Relaxed structures: RbCrF6

Biaxial strain was applied to RbCrF6 in the (0001) plane. Positive strain is tensile. The atoms and the rest of the lattice relaxed, so that the only stress is the imposed one.

RbCrF6 (R-3), spin-polarized, relaxed in optPBE-vdW (VASP):
{"group": "R-3", "cell": {"a": 7.513, "c": 7.49}, "sites": [["Cr", "3b", 0, 0, 0.5], ["F", "18f", 0.0579, 0.84, 0.6386], ["Rb", "3a", 0, 0, 0]]}

RbCrF6 (R-3), spin-polarized, relaxed in LDA+U (GPAW):
{"group": "R-3", "cell": {"a": 7.173, "c": 7.154}, "sites": [["Cr", "3b", 0, 0, 0.5], ["F", "18f", 0.0513, 0.8301, 0.6421], ["Rb", "3a", 0, 0, 0]]}

RbCrF6 (R-3), spin-polarized, relaxed in HSEsol (our DFT code):
{"group": "R-3", "cell": {"a": 7.564, "c": 7.48}, "sites": [["Cr", "3b", 0, 0, 0.5], ["F", "18f", 0.0891, 0.8727, 0.6344], ["Rb", "3a", 0, 0, 0]]}

RbCrF6 (R-3), -1.2% biaxial strain in the (0001) plane, spin-polarized, relaxed in r2SCAN (our DFT code):
{"group": "R-3", "cell": {"a": 7.368, "c": 7.477}, "sites": [["Cr", "3b", 0, 0, 0.5], ["F", "18f", 0.0548, 0.8372, 0.6364], ["Rb", "3a", 0, 0, 0]]}

RbCrF6 (R-3), -1.2% biaxial strain in the (0001) plane, spin-polarized, relaxed in PBEsol (our DFT code):
{"group": "R-3", "cell": {"a": 7.462, "c": 7.521}, "sites": [["Cr", "3b", 0, 0, 0.5], ["F", "18f", 0.0685, 0.8509, 0.637], ["Rb", "3a", 0, 0, 0]]}

RbCrF6 (R-3), -1.2% biaxial strain in the (0001) plane, spin-polarized, relaxed in LDA+U (GPAW):
{"group": "R-3", "cell": {"a": 7.087, "c": 7.191}, "sites": [["Cr", "3b", 0, 0, 0.5], ["F", "18f", 0.0488, 0.8263, 0.6415], ["Rb", "3a", 0, 0, 0]]}

RbCrF6 (R-3), -1.2% biaxial strain in the (0001) plane, spin-polarized, relaxed in HSE06 (our DFT code):
{"group": "R-3", "cell": {"a": 7.621, "c": 7.711}, "sites": [["Cr", "3b", 0, 0, 0.5], ["F", "18f", 0.0945, 0.8779, 0.6312], ["Rb", "3a", 0, 0, 0]]}

RbCrF6 (R-3), -1.2% biaxial strain in the (0001) plane, spin-polarized, relaxed in HSEsol (our DFT code):
{"group": "R-3", "cell": {"a": 7.473, "c": 7.519}, "sites": [["Cr", "3b", 0, 0, 0.5], ["F", "18f", 0.0813, 0.8636, 0.6338], ["Rb", "3a", 0, 0, 0]]}

RbCrF6 (R-3), -2.4% biaxial strain in the (0001) plane, spin-polarized, relaxed in r2SCAN (our DFT code):
{"group": "R-3", "cell": {"a": 7.278, "c": 7.518}, "sites": [["Cr", "3b", 0, 0, 0.5], ["F", "18f", 0.0513, 0.8325, 0.6358], ["Rb", "3a", 0, 0, 0]]}

RbCrF6 (R-3), -2.4% biaxial strain in the (0001) plane, spin-polarized, relaxed in PBEsol (our DFT code):
{"group": "R-3", "cell": {"a": 7.371, "c": 7.562}, "sites": [["Cr", "3b", 0, 0, 0.5], ["F", "18f", 0.0609, 0.8427, 0.6363], ["Rb", "3a", 0, 0, 0]]}

RbCrF6 (R-3), -2.4% biaxial strain in the (0001) plane, spin-polarized, relaxed in LDA+U (GPAW):
{"group": "R-3", "cell": {"a": 7.001, "c": 7.236}, "sites": [["Cr", "3b", 0, 0, 0.5], ["F", "18f", 0.0463, 0.8225, 0.6408], ["Rb", "3a", 0, 0, 0]]}

RbCrF6 (R-3), -2.4% biaxial strain in the (0001) plane, spin-polarized, relaxed in HSE06 (our DFT code):
{"group": "R-3", "cell": {"a": 7.528, "c": 7.759}, "sites": [["Cr", "3b", 0, 0, 0.5], ["F", "18f", 0.0777, 0.8608, 0.6304], ["Rb", "3a", 0, 0, 0]]}

RbCrF6 (R-3), -2.4% biaxial strain in the (0001) plane, spin-polarized, relaxed in HSEsol (our DFT code):
{"group": "R-3", "cell": {"a": 7.382, "c": 7.561}, "sites": [["Cr", "3b", 0, 0, 0.5], ["F", "18f", 0.0717, 0.8534, 0.6331], ["Rb", "3a", 0, 0, 0]]}

RbCrF6 (R-3), -3.6% biaxial strain in the (0001) plane, spin-polarized, relaxed in r2SCAN (our DFT code):
{"group": "R-3", "cell": {"a": 7.189, "c": 7.569}, "sites": [["Cr", "3b", 0, 0, 0.5], ["F", "18f", 0.0483, 0.8282, 0.635], ["Rb", "3a", 0, 0, 0]]}

RbCrF6 (R-3), -3.6% biaxial strain in the (0001) plane, spin-polarized, relaxed in PBEsol (our DFT code):
{"group": "R-3", "cell": {"a": 7.281, "c": 7.622}, "sites": [["Cr", "3b", 0, 0, 0.5], ["F", "18f", 0.0554, 0.8364, 0.6353], ["Rb", "3a", 0, 0, 0]]}

RbCrF6 (R-3), -3.6% biaxial strain in the (0001) plane, spin-polarized, relaxed in optPBE-vdW (VASP):
{"group": "R-3", "cell": {"a": 7.245, "c": 7.601}, "sites": [["Cr", "3b", 0, 0, 0.5], ["F", "18f", 0.0475, 0.8263, 0.6371], ["Rb", "3a", 0, 0, 0]]}

RbCrF6 (R-3), -3.6% biaxial strain in the (0001) plane, spin-polarized, relaxed in LDA+U (GPAW):
{"group": "R-3", "cell": {"a": 6.915, "c": 7.291}, "sites": [["Cr", "3b", 0, 0, 0.5], ["F", "18f", 0.0438, 0.8186, 0.64], ["Rb", "3a", 0, 0, 0]]}

RbCrF6 (R-3), -3.6% biaxial strain in the (0001) plane, spin-polarized, relaxed in HSE06 (our DFT code):
{"group": "R-3", "cell": {"a": 7.436, "c": 7.814}, "sites": [["Cr", "3b", 0, 0, 0.5], ["F", "18f", 0.0681, 0.8507, 0.6295], ["Rb", "3a", 0, 0, 0]]}

RbCrF6 (R-3), -3.6% biaxial strain in the (0001) plane, spin-polarized, relaxed in HSEsol (our DFT code):
{"group": "R-3", "cell": {"a": 7.292, "c": 7.611}, "sites": [["Cr", "3b", 0, 0, 0.5], ["F", "18f", 0.0634, 0.8446, 0.6323], ["Rb", "3a", 0, 0, 0]]}

RbCrF6 (R-3), -3.6% biaxial strain in the (0001) plane, other dimensions held, spin-polarized, relaxed in r2SCAN (our DFT code):
{"group": "R-3", "cell": {"a": 7.189, "c": 7.441}, "sites": [["Cr", "3b", 0, 0, 0.5], ["F", "18f", 0.0483, 0.8282, 0.6372], ["Rb", "3a", 0, 0, 0]]}

RbCrF6 (R-3), -3.6% biaxial strain in the (0001) plane, other dimensions held, spin-polarized, relaxed in PBEsol (our DFT code):
{"group": "R-3", "cell": {"a": 7.281, "c": 7.487}, "sites": [["Cr", "3b", 0, 0, 0.5], ["F", "18f", 0.055, 0.8362, 0.6377], ["Rb", "3a", 0, 0, 0]]}

RbCrF6 (R-3), -3.6% biaxial strain in the (0001) plane, other dimensions held, spin-polarized, relaxed in LDA+U (GPAW):
{"group": "R-3", "cell": {"a": 6.915, "c": 7.154}, "sites": [["Cr", "3b", 0, 0, 0.5], ["F", "18f", 0.0437, 0.8185, 0.6424], ["Rb", "3a", 0, 0, 0]]}

RbCrF6 (R-3), -3.6% biaxial strain in the (0001) plane, other dimensions held, spin-polarized, relaxed in HSEsol (our DFT code):
{"group": "R-3", "cell": {"a": 7.292, "c": 7.48}, "sites": [["Cr", "3b", 0, 0, 0.5], ["F", "18f", 0.0603, 0.8422, 0.6345], ["Rb", "3a", 0, 0, 0]]}
